Crystal record: ZrTa3Si4Te4 (I4mm)

ZrTa3Si4Te4 was built from TaSiTe (P4/nmm) by replacing 25% of the Ta by Zr in an ordered pattern.

Method
Structure relaxed by r2SCAN+D3(BJ) in our DFT code. Relaxed separately: rVV10 (our DFT code) and SCAN+rVV10 (VASP).

Computing times, on virtual CPUs of a shared AMD EPYC server
Method | k-points | One run
r2SCAN+D3(BJ) (our DFT code) | 6×6×6 | 1.7 min on 1 CPU
rVV10 (our DFT code) | 6×6×6 | 73 s on 1 CPU
SCAN+rVV10 (VASP) | 6×6×6 | not given
r2SCAN+rVV10 (our DFT code) | 6×6×6 | 74 s on 1 CPU
One run is the wall time to compute the 12-atom cell from scratch, at fixed geometry with those k-points, plus any analysis of its bands, orbitals and charges, which differs between methods.

SCAN+rVV10 is the meta-GGA SCAN with nonlocal correlation for dispersion forces. The density of states is a broadened average over interpolated bands, and can be 20% or more from the value at the Fermi level itself.

Properties
Property | Method and value
Formation energy (eV/atom) | r2SCAN+D3(BJ) gives −0.556, rVV10 gives −0.384, SCAN+rVV10 gives −0.463
Volume per atom (Å³) | r2SCAN+D3(BJ) gives 21.22, rVV10 gives 22.13, SCAN+rVV10 gives 21.28
Bulk modulus (GPa) | rVV10 gives 55
Density of states within 0.4 eV of E_F (states/eV per atom) | r2SCAN+D3(BJ) gives 0.35, rVV10 gives 0.40, SCAN+rVV10 gives 0.36
Shear modulus (GPa) | rVV10 gives 31

It has no band gap in r2SCAN+D3(BJ).

Stability
At 0 K, r2SCAN+D3(BJ) finds no imaginary vibration at the zone centre. Its r2SCAN+D3(BJ) energy of mixing from TaSiTe and ZrSiTe in the P4/nmm structure is +9 meV/atom.

Structure
The crystal is tetragonal (I4mm). Its primitive cell in POSCAR format:
ZrTa3Si4Te4
1.0
-3.5494 3.5494 0
-3.5494 -3.5494 0
3.5494 0 10.1043
Si Te Zr Ta
4 4 1 3
Direct
0.9995 0.9995 0.9968
0.4973 0.4973 0.9968
0.9995 0.4973 0.9968
0.4973 0.9995 0.9968
0.0819 0.0819 0.6638
0.5818 0.5818 0.6635
0.4205 0.9205 0.341
0.9205 0.4205 0.341
0.8517 0.8517 0.2034
0.3456 0.3456 0.1911
0.6522 0.1522 0.8045
0.1522 0.6522 0.8045